Relaxed structures: Pd3PtGe2Si2

In Pd3PtGe2Si2, every Si atom was replaced by V, Ga or Sn. Each began in the structure of Pd3PtGe2Si2, and the atoms and the lattice relaxed within its symmetry.

Pd3PtGe2Ga2 (Pm), held on the lattice of Pd3PtGe2Si2, relaxed in PBEsol:
{"group": "Pm", "cell": {"a": 5.67, "b": 3.531, "c": 6.1, "beta": 90.01}, "sites": [["Ga", "1a", 0.9348, 0, 0.4187], ["Ga", "1b", 0.0653, 0.5, 0.9199], ["Ge", "1a", 0.4252, 0, 0.079], ["Ge", "1b", 0.576, 0.5, 0.5778], ["Pd", "1a", 0.2623, 0, 0.6882], ["Pd", "1b", 0.2443, 0.5, 0.313], ["Pd", "1b", 0.7371, 0.5, 0.1904], ["Pt", "1a", 0.755, 0, 0.813]]}
